Relaxed structures: TiMoTe4

The amount of Sb in TiMoTe4 was varied, by putting it in place of one Te atom (next to 3 Mo) in cells of 24 and 6 atoms. In each cell the atoms and the lattice relaxed.

Sb substituting for Te (next to 3 Mo) in TiMoTe4 (P-6m2), 6.25% Sb, relaxed in rev-vdW-DF2 (Quantum ESPRESSO):
{"group": "P3m1", "cell": {"a": 7.301, "c": 13.611}, "sites": [["Mo", "1b", "1/3", "2/3", 0.0019], ["Mo", "3d", 0.3354, 0.1677, 0.001], ["Sb", "1a", 0, 0, 0.1313], ["Te", "1a", 0, 0, 0.8731], ["Te", "1b", "1/3", "2/3", 0.3665], ["Te", "1b", "1/3", "2/3", 0.6301], ["Te", "3d", 0.0013, 0.5006, 0.8707], ["Te", "3d", 0.3312, 0.1656, 0.3667], ["Te", "3d", 0.3341, 0.167, 0.6308], ["Te", "3d", 0.5003, 0.0006, 0.1311], ["Ti", "1a", 0, 0, 0.5006], ["Ti", "3d", 0.5001, 0.0003, 0.4984]]}

Sb substituting for Te (next to 3 Mo) in TiMoTe4 (P-6m2), 25% Sb, relaxed in rev-vdW-DF2 (Quantum ESPRESSO):
6
Lattice="3.6176 0 0 -1.8088 3.1329 0 0 0 13.6384" pbc="T T T"
Mo 0 2.089 0.034
Sb 1.809 1.044 1.86
Te 0 2.089 4.958
Ti 1.809 1.044 6.78
Te 0 2.089 8.58
Te 1.809 1.044 11.884
